Relaxed structures: Al5Si

In Al5Si, one Si atom in 12 was replaced by Ga, Ge or Sb. All runs used one cell of 72 atoms, in which the atoms and the lattice relaxed.

Al5Si (P31m), relaxed in r2SCAN (doubtful: the k-mesh, or the interpolation on it, may be too coarse):
{"group": "P31m", "cell": {"a": 4.882, "c": 4.528}, "sites": [["Al", "2b", "1/3", "2/3", 0.9997], ["Al", "3c", 0, 0.3303, 0.5], ["Si", "1a", 0, 0, 0.0006]]}

Al5Si (P31m), relaxed in PBEsol (doubtful: the k-mesh, or the interpolation on it, may be too coarse):
{"group": "P31m", "cell": {"a": 4.913, "c": 4.556}, "sites": [["Al", "2b", "1/3", "2/3", 0.9997], ["Al", "3c", 0, 0.3306, 0.5], ["Si", "1a", 0, 0, 0.0007]]}

Al5Si (P31m), relaxed in r2SCAN+SOC (doubtful: the k-mesh, or the interpolation on it, may be too coarse):
{"group": "P31m", "cell": {"a": 4.881, "c": 4.531}, "sites": [["Al", "2b", "1/3", "2/3", 0.0003], ["Al", "3c", 0, 0.3301, 0.5], ["Si", "1a", 0, 0, 0.9994]]}

Al5Si (P31m), relaxed in HSE06 (doubtful: the k-mesh, or the interpolation on it, may be too coarse):
{"group": "P31m", "cell": {"a": 4.93, "c": 4.559}, "sites": [["Al", "2b", "1/3", "2/3", 0.9996], ["Al", "3c", 0, 0.331, 0.5], ["Si", "1a", 0, 0, 0.0009]]}

Al5Si (P31m), relaxed in HSEsol (doubtful: the k-mesh, or the interpolation on it, may be too coarse):
{"group": "P31m", "cell": {"a": 4.906, "c": 4.534}, "sites": [["Al", "2b", "1/3", "2/3", 0.9996], ["Al", "3c", 0, 0.3308, 0.4999], ["Si", "1a", 0, 0, 0.0009]]}

Ga substituting for Si in Al5Si (P31m), 1 in 12, relaxed in r2SCAN (doubtful: the k-mesh, or the interpolation on it, may be too coarse):
{"group": "R3m", "cell": {"a": 16.942, "c": 13.591}, "sites": [["Al", "9b", 0.1102, 0.5551, 0.5], ["Al", "9b", 0.1103, 0.5551, 0.8335], ["Al", "9b", 0.1103, 0.0551, 0.5001], ["Al", "9b", 0.1106, 0.5553, 0.1666], ["Al", "9b", 0.1113, 0.0557, 0.1687], ["Al", "9b", 0.1115, 0.0558, 0.8312], ["Al", "18c", 0.0002, 0.1669, 0.3338], ["Al", "18c", 0.0009, 0.3335, 0.3333], ["Al", "18c", 0.1111, 0.3878, 0.8337], ["Al", "18c", 0.1112, 0.3876, 0.4997], ["Al", "18c", 0.1118, 0.3885, 0.1665], ["Al", "18c", 0.1645, 0.4974, 0.6666], ["Al", "18c", 0.1665, 0.4997, 0.3327], ["Ga", "3a", 0, 0, 0.9996], ["Si", "3a", 0, 0, 0.3357], ["Si", "3a", 0, 0, 0.6651], ["Si", "9b", 0.0002, 0.5001, 0], ["Si", "9b", 0.0017, 0.5008, 0.3339], ["Si", "9b", 0.1673, 0.3346, 0]]}

Ga substituting for Si in Al5Si (P31m), 1 in 12, relaxed in PBEsol (doubtful: the k-mesh, or the interpolation on it, may be too coarse):
{"group": "R3m", "cell": {"a": 17.037, "c": 13.695}, "sites": [["Al", "9b", 0.1103, 0.5551, 0.8333], ["Al", "9b", 0.1103, 0.5552, 0.5003], ["Al", "9b", 0.1106, 0.5553, 0.1666], ["Al", "9b", 0.1106, 0.0553, 0.5001], ["Al", "9b", 0.1115, 0.0557, 0.1688], ["Al", "9b", 0.1117, 0.0559, 0.831], ["Al", "18c", 0.0003, 0.1672, 0.3338], ["Al", "18c", 0.001, 0.3335, 0.3333], ["Al", "18c", 0.111, 0.3877, 0.8336], ["Al", "18c", 0.111, 0.3875, 0.4998], ["Al", "18c", 0.1118, 0.3886, 0.1665], ["Al", "18c", 0.1641, 0.497, 0.6666], ["Al", "18c", 0.1663, 0.4995, 0.3327], ["Ga", "3a", 0, 0, 0.9995], ["Si", "3a", 0, 0, 0.3367], ["Si", "3a", 0, 0, 0.6642], ["Si", "9b", 0.0003, 0.5001, 0.9998], ["Si", "9b", 0.0023, 0.5011, 0.3341], ["Si", "9b", 0.1675, 0.335, 0.9999]]}

Ga substituting for Si in Al5Si (P31m), 1 in 12, relaxed in r2SCAN+SOC (doubtful: the k-mesh, or the interpolation on it, may be too coarse):
{"group": "R3m", "cell": {"a": 16.937, "c": 13.599}, "sites": [["Al", "9b", 0.1102, 0.5551, 0.5], ["Al", "9b", 0.1102, 0.5551, 0.8334], ["Al", "9b", 0.1103, 0.0552, 0.5001], ["Al", "9b", 0.1105, 0.5552, 0.1666], ["Al", "9b", 0.1113, 0.0557, 0.1687], ["Al", "9b", 0.1115, 0.0557, 0.8312], ["Al", "18c", 0.0003, 0.167, 0.3338], ["Al", "18c", 0.0009, 0.3335, 0.3333], ["Al", "18c", 0.1111, 0.3878, 0.8337], ["Al", "18c", 0.1112, 0.3876, 0.4998], ["Al", "18c", 0.1118, 0.3884, 0.1665], ["Al", "18c", 0.1645, 0.4974, 0.6666], ["Al", "18c", 0.1665, 0.4997, 0.3327], ["Ga", "3a", 0, 0, 0.9997], ["Si", "3a", 0, 0, 0.3359], ["Si", "3a", 0, 0, 0.6648], ["Si", "9b", 0.0003, 0.5001, 0.9998], ["Si", "9b", 0.0018, 0.5009, 0.3342], ["Si", "9b", 0.1673, 0.3346, 0.9999]]}

Ga substituting for Si in Al5Si (P31m), 1 in 12, relaxed in HSE06 (doubtful: the k-mesh, or the interpolation on it, may be too coarse):
{"group": "R3m", "cell": {"a": 17.095, "c": 13.711}, "sites": [["Al", "9b", 0.1103, 0.5552, 0.8334], ["Al", "9b", 0.1103, 0.5552, 0.5004], ["Al", "9b", 0.1107, 0.5553, 0.1664], ["Al", "9b", 0.111, 0.0555, 0.5003], ["Al", "9b", 0.1116, 0.0558, 0.1694], ["Al", "9b", 0.1121, 0.056, 0.8304], ["Al", "18c", 0.0003, 0.1672, 0.3339], ["Al", "18c", 0.0012, 0.3336, 0.3332], ["Al", "18c", 0.1109, 0.3876, 0.8336], ["Al", "18c", 0.1109, 0.3872, 0.4998], ["Al", "18c", 0.1118, 0.3886, 0.1665], ["Al", "18c", 0.1637, 0.4965, 0.6666], ["Al", "18c", 0.1663, 0.4993, 0.3326], ["Ga", "3a", 0, 0, 0.9991], ["Si", "3a", 0, 0, 0.3387], ["Si", "3a", 0, 0, 0.663], ["Si", "9b", 0.0005, 0.5002, 0.9998], ["Si", "9b", 0.0033, 0.5016, 0.3341], ["Si", "9b", 0.1679, 0.3358, 0.9999]]}

Ga substituting for Si in Al5Si (P31m), 1 in 12, relaxed in HSEsol (doubtful: the k-mesh, or the interpolation on it, may be too coarse):
{"group": "R3m", "cell": {"a": 17.01, "c": 13.636}, "sites": [["Al", "9b", 0.1103, 0.5551, 0.5003], ["Al", "9b", 0.1103, 0.5552, 0.8334], ["Al", "9b", 0.1107, 0.5553, 0.1665], ["Al", "9b", 0.1107, 0.0554, 0.5002], ["Al", "9b", 0.1115, 0.0557, 0.169], ["Al", "9b", 0.1119, 0.0559, 0.8307], ["Al", "18c", 0.0003, 0.1671, 0.3339], ["Al", "18c", 0.0011, 0.3336, 0.3333], ["Al", "18c", 0.111, 0.3877, 0.8336], ["Al", "18c", 0.111, 0.3873, 0.4998], ["Al", "18c", 0.1118, 0.3886, 0.1665], ["Al", "18c", 0.164, 0.4968, 0.6666], ["Al", "18c", 0.1663, 0.4995, 0.3326], ["Ga", "3a", 0, 0, 0.9992], ["Si", "3a", 0, 0, 0.3377], ["Si", "3a", 0, 0, 0.6638], ["Si", "9b", 0.0003, 0.5002, 0.9999], ["Si", "9b", 0.0028, 0.5014, 0.334], ["Si", "9b", 0.1678, 0.3355, 0]]}

Ge substituting for Si in Al5Si (P31m), 1 in 12, relaxed in r2SCAN (doubtful: the k-mesh, or the interpolation on it, may be too coarse):
{"group": "R3m", "cell": {"a": 16.934, "c": 13.605}, "sites": [["Al", "9b", 0.1101, 0.0551, 0.5], ["Al", "9b", 0.1104, 0.5552, 0.1667], ["Al", "9b", 0.1105, 0.5553, 0.8333], ["Al", "9b", 0.1107, 0.5553, 0.5001], ["Al", "9b", 0.1113, 0.0557, 0.8313], ["Al", "9b", 0.1114, 0.0557, 0.1688], ["Al", "18c", 0.0001, 0.1669, 0.3337], ["Al", "18c", 0.0008, 0.3335, 0.3332], ["Al", "18c", 0.1112, 0.3877, 0.8338], ["Al", "18c", 0.1114, 0.3878, 0.4997], ["Al", "18c", 0.1117, 0.3883, 0.1665], ["Al", "18c", 0.1647, 0.4976, 0.6667], ["Al", "18c", 0.1666, 0.4999, 0.3327], ["Ge", "3a", 0, 0, 0.0003], ["Si", "3a", 0, 0, 0.3347], ["Si", "3a", 0, 0, 0.6656], ["Si", "9b", 0.0003, 0.5001, 0.9996], ["Si", "9b", 0.0011, 0.5005, 0.3339], ["Si", "9b", 0.1668, 0.3336, 0.0003]]}

Ge substituting for Si in Al5Si (P31m), 1 in 12, relaxed in PBEsol (doubtful: the k-mesh, or the interpolation on it, may be too coarse):
{"group": "R3m", "cell": {"a": 17.049, "c": 13.685}, "sites": [["Al", "9b", 0.1104, 0.0552, 0.5], ["Al", "9b", 0.1106, 0.5553, 0.1667], ["Al", "9b", 0.1107, 0.5554, 0.8333], ["Al", "9b", 0.1108, 0.5554, 0.5001], ["Al", "9b", 0.1116, 0.0558, 0.8313], ["Al", "9b", 0.1117, 0.0559, 0.1688], ["Al", "18c", 0.0001, 0.167, 0.3337], ["Al", "18c", 0.0008, 0.3336, 0.3332], ["Al", "18c", 0.1111, 0.3877, 0.8338], ["Al", "18c", 0.1113, 0.3878, 0.4997], ["Al", "18c", 0.1116, 0.3884, 0.1664], ["Al", "18c", 0.1646, 0.4974, 0.6667], ["Al", "18c", 0.1666, 0.4998, 0.3327], ["Ge", "3a", 0, 0, 0.0003], ["Si", "3a", 0, 0, 0.3349], ["Si", "3a", 0, 0, 0.6655], ["Si", "9b", 0.0004, 0.5002, 0.9997], ["Si", "9b", 0.0014, 0.5007, 0.3339], ["Si", "9b", 0.1667, 0.3335, 0.0003]]}

Ge substituting for Si in Al5Si (P31m), 1 in 12, relaxed in r2SCAN+SOC (doubtful: the k-mesh, or the interpolation on it, may be too coarse):
{"group": "R3m", "cell": {"a": 16.932, "c": 13.608}, "sites": [["Al", "9b", 0.1101, 0.0551, 0.5], ["Al", "9b", 0.1103, 0.5552, 0.1666], ["Al", "9b", 0.1105, 0.5552, 0.8334], ["Al", "9b", 0.1106, 0.5553, 0.5], ["Al", "9b", 0.1113, 0.0557, 0.8313], ["Al", "9b", 0.1114, 0.0557, 0.1688], ["Al", "18c", 0.0001, 0.1669, 0.3337], ["Al", "18c", 0.0007, 0.3335, 0.3332], ["Al", "18c", 0.1113, 0.3877, 0.8337], ["Al", "18c", 0.1114, 0.3878, 0.4997], ["Al", "18c", 0.1117, 0.3883, 0.1665], ["Al", "18c", 0.1646, 0.4976, 0.6667], ["Al", "18c", 0.1666, 0.4999, 0.3327], ["Ge", "3a", 0, 0, 0.0004], ["Si", "3a", 0, 0, 0.3347], ["Si", "3a", 0, 0, 0.6657], ["Si", "9b", 0.0003, 0.5002, 0.9999], ["Si", "9b", 0.0012, 0.5006, 0.3336], ["Si", "9b", 0.1668, 0.3336, 0.0004]]}

Ge substituting for Si in Al5Si (P31m), 1 in 12, relaxed in HSE06 (doubtful: the k-mesh, or the interpolation on it, may be too coarse):
{"group": "R3m", "cell": {"a": 17.109, "c": 13.69}, "sites": [["Al", "9b", 0.1105, 0.0553, 0.5], ["Al", "9b", 0.1107, 0.5554, 0.1667], ["Al", "9b", 0.1108, 0.5554, 0.8332], ["Al", "9b", 0.1109, 0.5555, 0.5002], ["Al", "9b", 0.1118, 0.0559, 0.8311], ["Al", "9b", 0.1119, 0.0559, 0.1689], ["Al", "18c", 0.0001, 0.167, 0.3337], ["Al", "18c", 0.0009, 0.3336, 0.3332], ["Al", "18c", 0.1111, 0.3877, 0.8338], ["Al", "18c", 0.1112, 0.3877, 0.4997], ["Al", "18c", 0.1116, 0.3884, 0.1664], ["Al", "18c", 0.1644, 0.4972, 0.6666], ["Al", "18c", 0.1666, 0.4997, 0.3327], ["Ge", "3a", 0, 0, 0.0003], ["Si", "3a", 0, 0, 0.3353], ["Si", "3a", 0, 0, 0.6654], ["Si", "9b", 0.0005, 0.5003, 0.9995], ["Si", "9b", 0.0019, 0.5009, 0.3342], ["Si", "9b", 0.1668, 0.3336, 0.0004]]}

Ge substituting for Si in Al5Si (P31m), 1 in 12, relaxed in HSEsol (doubtful: the k-mesh, or the interpolation on it, may be too coarse):
{"group": "R3m", "cell": {"a": 17.021, "c": 13.62}, "sites": [["Al", "9b", 0.1104, 0.0552, 0.5], ["Al", "9b", 0.1106, 0.5553, 0.1666], ["Al", "9b", 0.1108, 0.5554, 0.8332], ["Al", "9b", 0.1109, 0.5554, 0.5002], ["Al", "9b", 0.1117, 0.0558, 0.8313], ["Al", "9b", 0.1117, 0.0559, 0.1687], ["Al", "18c", 0.0001, 0.167, 0.3337], ["Al", "18c", 0.0008, 0.3336, 0.3332], ["Al", "18c", 0.1111, 0.3877, 0.8338], ["Al", "18c", 0.1113, 0.3878, 0.4997], ["Al", "18c", 0.1116, 0.3884, 0.1664], ["Al", "18c", 0.1646, 0.4974, 0.6666], ["Al", "18c", 0.1666, 0.4998, 0.3327], ["Ge", "3a", 0, 0, 0.0004], ["Si", "3a", 0, 0, 0.335], ["Si", "3a", 0, 0, 0.6657], ["Si", "9b", 0.0004, 0.5002, 0.9996], ["Si", "9b", 0.0017, 0.5008, 0.334], ["Si", "9b", 0.1668, 0.3336, 0.0004]]}

Sb substituting for Si in Al5Si (P31m), 1 in 12, relaxed in r2SCAN (doubtful: the k-mesh, or the interpolation on it, may be too coarse):
{"group": "R3m", "cell": {"a": 16.957, "c": 13.701}, "sites": [["Al", "9b", 0.11, 0.055, 0.4998], ["Al", "9b", 0.1105, 0.5552, 0.1666], ["Al", "9b", 0.1109, 0.2218, 0.8333], ["Al", "9b", 0.1111, 0.2222, 0.1669], ["Al", "9b", 0.1137, 0.0569, 0.8266], ["Al", "9b", 0.114, 0.057, 0.1734], ["Al", "18c", 0.0004, 0.1675, 0.3349], ["Al", "18c", 0.0024, 0.3339, 0.3332], ["Al", "18c", 0.1106, 0.3865, 0.8347], ["Al", "18c", 0.1112, 0.3869, 0.4993], ["Al", "18c", 0.1117, 0.3879, 0.1661], ["Al", "18c", 0.1604, 0.493, 0.6669], ["Al", "18c", 0.1662, 0.4995, 0.3313], ["Sb", "3a", 0, 0, 0], ["Si", "3a", 0, 0, 0.3357], ["Si", "3a", 0, 0, 0.6644], ["Si", "9b", 0.0011, 0.5006, 0.9987], ["Si", "9b", 0.0023, 0.5012, 0.3343], ["Si", "9b", 0.167, 0.3339, 0.0009]]}

Sb substituting for Si in Al5Si (P31m), 1 in 12, relaxed in PBEsol (doubtful: the k-mesh, or the interpolation on it, may be too coarse):
{"group": "R3m", "cell": {"a": 17.107, "c": 13.729}, "sites": [["Al", "9b", 0.1103, 0.0552, 0.4998], ["Al", "9b", 0.1107, 0.2214, 0.8336], ["Al", "9b", 0.1108, 0.5554, 0.1666], ["Al", "9b", 0.1109, 0.2218, 0.1667], ["Al", "9b", 0.1145, 0.0572, 0.8269], ["Al", "9b", 0.1148, 0.0574, 0.1731], ["Al", "18c", 0.0004, 0.1676, 0.3348], ["Al", "18c", 0.0025, 0.3339, 0.3332], ["Al", "18c", 0.1104, 0.3863, 0.8346], ["Al", "18c", 0.1111, 0.3868, 0.4993], ["Al", "18c", 0.1117, 0.388, 0.166], ["Al", "18c", 0.1605, 0.4927, 0.6669], ["Al", "18c", 0.1662, 0.4994, 0.3313], ["Sb", "3a", 0, 0, 0.0002], ["Si", "3a", 0, 0, 0.3355], ["Si", "3a", 0, 0, 0.6648], ["Si", "9b", 0.0013, 0.5007, 0.9988], ["Si", "9b", 0.0028, 0.5014, 0.3344], ["Si", "9b", 0.1667, 0.3335, 0.001]]}

Sb substituting for Si in Al5Si (P31m), 1 in 12, relaxed in r2SCAN+SOC (doubtful: the k-mesh, or the interpolation on it, may be too coarse):
{"group": "R3m", "cell": {"a": 16.965, "c": 13.69}, "sites": [["Al", "9b", 0.1101, 0.055, 0.4999], ["Al", "9b", 0.1105, 0.5552, 0.1666], ["Al", "9b", 0.1109, 0.2219, 0.8333], ["Al", "9b", 0.1111, 0.5555, 0.8335], ["Al", "9b", 0.1138, 0.0569, 0.8267], ["Al", "9b", 0.1141, 0.057, 0.1733], ["Al", "18c", 0.0004, 0.1675, 0.3348], ["Al", "18c", 0.0024, 0.3338, 0.3332], ["Al", "18c", 0.1106, 0.3865, 0.8346], ["Al", "18c", 0.1112, 0.3869, 0.4993], ["Al", "18c", 0.1118, 0.3879, 0.1661], ["Al", "18c", 0.1605, 0.493, 0.6668], ["Al", "18c", 0.1662, 0.4995, 0.3314], ["Sb", "3a", 0, 0, 0.0002], ["Si", "3a", 0, 0, 0.3359], ["Si", "3a", 0, 0, 0.6644], ["Si", "9b", 0.0011, 0.5006, 0.999], ["Si", "9b", 0.0023, 0.5012, 0.3341], ["Si", "9b", 0.1669, 0.3339, 0.001]]}

Sb substituting for Si in Al5Si (P31m), 1 in 12, relaxed in HSE06 (doubtful: the k-mesh, or the interpolation on it, may be too coarse):
{"group": "R3m", "cell": {"a": 17.182, "c": 13.729}, "sites": [["Al", "9b", 0.1105, 0.0553, 0.4998], ["Al", "9b", 0.1106, 0.2212, 0.8338], ["Al", "9b", 0.1108, 0.2215, 0.1666], ["Al", "9b", 0.111, 0.5555, 0.1667], ["Al", "9b", 0.1149, 0.0575, 0.8268], ["Al", "9b", 0.1152, 0.0576, 0.1731], ["Al", "18c", 0.0003, 0.1676, 0.3348], ["Al", "18c", 0.0027, 0.334, 0.3331], ["Al", "18c", 0.1103, 0.3862, 0.8348], ["Al", "18c", 0.111, 0.3867, 0.4992], ["Al", "18c", 0.1116, 0.388, 0.1659], ["Al", "18c", 0.1603, 0.4925, 0.667], ["Al", "18c", 0.1662, 0.4993, 0.3312], ["Sb", "3a", 0, 0, 0.0001], ["Si", "3a", 0, 0, 0.3357], ["Si", "3a", 0, 0, 0.6648], ["Si", "9b", 0.0021, 0.501, 0.9981], ["Si", "9b", 0.0032, 0.5016, 0.3351], ["Si", "9b", 0.1668, 0.3335, 0.0012]]}

Sb substituting for Si in Al5Si (P31m), 1 in 12, relaxed in HSEsol (doubtful: the k-mesh, or the interpolation on it, may be too coarse):
{"group": "R3m", "cell": {"a": 17.079, "c": 13.682}, "sites": [["Al", "9b", 0.1104, 0.0552, 0.4998], ["Al", "9b", 0.1107, 0.2213, 0.8336], ["Al", "9b", 0.1108, 0.2217, 0.1667], ["Al", "9b", 0.1109, 0.5554, 0.1667], ["Al", "9b", 0.1145, 0.0573, 0.8269], ["Al", "9b", 0.1148, 0.0574, 0.173], ["Al", "18c", 0.0003, 0.1676, 0.3348], ["Al", "18c", 0.0025, 0.334, 0.3331], ["Al", "18c", 0.1104, 0.3863, 0.8347], ["Al", "18c", 0.1111, 0.3868, 0.4993], ["Al", "18c", 0.1116, 0.388, 0.166], ["Al", "18c", 0.1604, 0.4927, 0.6669], ["Al", "18c", 0.1662, 0.4993, 0.3313], ["Sb", "3a", 0, 0, 0.0001], ["Si", "3a", 0, 0, 0.3356], ["Si", "3a", 0, 0, 0.6647], ["Si", "9b", 0.0019, 0.5009, 0.9984], ["Si", "9b", 0.003, 0.5015, 0.3347], ["Si", "9b", 0.1668, 0.3337, 0.0012]]}
